Relaxed structures: W2MoS3Se3

In a sheet of W2MoS3Se3, every Mo atom was replaced by V, Nb or Re. Each began in the structure of W2MoS3Se3, and the atoms and the in-plane lattice relaxed within its symmetry.

A sheet of W2MoS3Se3, relaxed in PBE (GPAW):
9
Lattice="3.2514 0 0 -1.6257 8.43 0 0 0 16.4732" pbc="T T F"
Se 0 1.835 6.502
Se 1.626 4.719 6.509
S 0 7.493 6.741
W 1.626 2.811 8.2
W 0 5.626 8.248
Mo 1.626 8.424 8.261
S 0 1.904 9.745
S 1.626 4.66 9.76
Se 0 7.49 9.986

A sheet of W2VS3Se3, spin-polarized, relaxed in PBE (GPAW):
9
Lattice="3.253 0 0 -1.6265 8.4729 0 0 0 16.4585" pbc="T T F"
Se 0 1.824 6.525
Se 1.626 4.76 6.482
S 0 7.555 6.798
W 1.626 2.862 8.181
W 0 5.636 8.236
V 1.626 8.438 8.248
S 0 1.881 9.677
S 1.626 4.689 9.755
Se 0 7.544 9.929

A sheet of W2NbS3Se3, relaxed in PBE (GPAW):
9
Lattice="3.3172 0 0 -1.6586 8.5999 0 0 0 16.5056" pbc="T T F"
Se 0 1.921 6.523
Se 1.659 4.822 6.533
S 0 7.606 6.763
W 1.659 2.9 8.207
W 0 5.72 8.257
Nb 1.659 8.57 8.276
S 0 1.979 9.722
S 1.659 4.759 9.742
Se 0 7.59 10.016

A sheet of W2ReS3Se3, spin-polarized, relaxed in PBE (GPAW):
9
Lattice="3.3019 0 0 -1.651 8.3737 0 0 0 16.4821" pbc="T T F"
Se 0 1.813 6.505
Se 1.651 4.696 6.509
S 0 7.476 6.78
W 1.651 2.788 8.19
W 0 5.577 8.251
Re 1.651 8.356 8.254
S 0 1.879 9.714
S 1.651 4.626 9.749
Se 0 7.448 9.981
